Relaxed structures: Cu2ZnSnSe4

In Cu2ZnSnSe4, one Cu atom in 8 was replaced by V, Ru or Ir. All runs used one cell of 32 atoms, in which the atoms and the lattice relaxed.

V substituting for Cu in Cu2ZnSnSe4 (I-42m), 1 in 8, spin-polarized, relaxed in r2SCAN:
{"group": "I-4", "cell": {"a": 8.132, "c": 22.835}, "sites": [["Cu", "2a", 0, 0, 0], ["Cu", "2b", 0, 0, 0.5], ["Cu", "2c", 0, 0.5, 0.25], ["Cu", "4e", 0, 0, 0.247], ["Cu", "4f", 0, 0.5, 0.5003], ["Se", "8g", 0.0111, 0.2518, 0.1923], ["Se", "8g", 0.0122, 0.7501, 0.9428], ["Se", "8g", 0.0133, 0.2437, 0.6915], ["Se", "8g", 0.0154, 0.7499, 0.4434], ["Sn", "8g", 0.2456, 0.7477, 0.1228], ["V", "2d", 0, 0.5, 0.75], ["Zn", "8g", 0.2433, 0.2487, 0.1237]]}

V substituting for Cu in Cu2ZnSnSe4 (I-42m), 1 in 8, spin-polarized, relaxed in PBEsol:
{"group": "I-4", "cell": {"a": 8.084, "c": 22.597}, "sites": [["Cu", "2a", 0, 0, 0], ["Cu", "2b", 0, 0, 0.5], ["Cu", "2c", 0, 0.5, 0.25], ["Cu", "4e", 0, 0, 0.2469], ["Cu", "4f", 0, 0.5, 0.0002], ["Se", "8g", 0.0116, 0.2518, 0.1933], ["Se", "8g", 0.014, 0.7498, 0.9441], ["Se", "8g", 0.0166, 0.2462, 0.6934], ["Se", "8g", 0.0184, 0.7504, 0.4441], ["Sn", "8g", 0.2469, 0.7477, 0.1227], ["V", "2d", 0, 0.5, 0.75], ["Zn", "8g", 0.2419, 0.2474, 0.1239]]}

Ru substituting for Cu in Cu2ZnSnSe4 (I-42m), 1 in 8, spin-polarized, relaxed in r2SCAN:
{"group": "I-4", "cell": {"a": 8.07, "c": 22.948}, "sites": [["Cu", "2a", 0, 0, 0], ["Cu", "2b", 0, 0, 0.5], ["Cu", "2c", 0, 0.5, 0.25], ["Cu", "4e", 0, 0, 0.2485], ["Cu", "4f", 0, 0.5, 0.5018], ["Ru", "2d", 0, 0.5, 0.75], ["Se", "8g", 0.0079, 0.251, 0.1919], ["Se", "8g", 0.0079, 0.7512, 0.9418], ["Se", "8g", 0.0117, 0.2437, 0.6908], ["Se", "8g", 0.0121, 0.7481, 0.4436], ["Sn", "8g", 0.2459, 0.2503, 0.3762], ["Zn", "8g", 0.2455, 0.2496, 0.1239]]}

Ru substituting for Cu in Cu2ZnSnSe4 (I-42m), 1 in 8, spin-polarized, relaxed in PBEsol (doubtful):
{"group": "I-4", "cell": {"a": 8.027, "c": 22.731}, "sites": [["Cu", "2a", 0, 0, 0], ["Cu", "2b", 0, 0, 0.5], ["Cu", "2c", 0, 0.5, 0.25], ["Cu", "4e", 0, 0, 0.2493], ["Cu", "4f", 0, 0.5, 0.5013], ["Ru", "2d", 0, 0.5, 0.75], ["Se", "8g", 0.0083, 0.2508, 0.1932], ["Se", "8g", 0.0107, 0.7508, 0.943], ["Se", "8g", 0.0165, 0.2495, 0.6936], ["Se", "8g", 0.0178, 0.7488, 0.4445], ["Sn", "8g", 0.2451, 0.2489, 0.3766], ["Zn", "8g", 0.2423, 0.2477, 0.1243]]}

Ir substituting for Cu in Cu2ZnSnSe4 (I-42m), 1 in 8, spin-polarized, relaxed in r2SCAN:
{"group": "I-4", "cell": {"a": 8.087, "c": 22.821}, "sites": [["Cu", "2a", 0, 0, 0], ["Cu", "2b", 0, 0, 0.5], ["Cu", "2c", 0, 0.5, 0.25], ["Cu", "4e", 0, 0, 0.2488], ["Cu", "4f", 0, 0.5, 0.5014], ["Ir", "2d", 0, 0.5, 0.75], ["Se", "8g", 0.0072, 0.7506, 0.9416], ["Se", "8g", 0.0074, 0.2512, 0.1922], ["Se", "8g", 0.0152, 0.7489, 0.4435], ["Se", "8g", 0.0152, 0.2479, 0.6939], ["Sn", "8g", 0.2442, 0.248, 0.3757], ["Zn", "8g", 0.2437, 0.2475, 0.1244]]}

Ir substituting for Cu in Cu2ZnSnSe4 (I-42m), 1 in 8, spin-polarized, relaxed in PBEsol:
{"group": "I-4", "cell": {"a": 8.061, "c": 22.538}, "sites": [["Cu", "2a", 0, 0, 0], ["Cu", "2b", 0, 0, 0.5], ["Cu", "2c", 0, 0.5, 0.25], ["Cu", "4e", 0, 0, 0.2478], ["Cu", "4f", 0, 0.5, 0.5012], ["Ir", "2d", 0, 0.5, 0.75], ["Se", "8g", 0.0084, 0.2518, 0.193], ["Se", "8g", 0.0092, 0.7505, 0.9426], ["Se", "8g", 0.0172, 0.7491, 0.4445], ["Se", "8g", 0.0181, 0.2472, 0.6954], ["Sn", "8g", 0.2442, 0.2469, 0.3757], ["Zn", "8g", 0.2431, 0.2476, 0.1244]]}
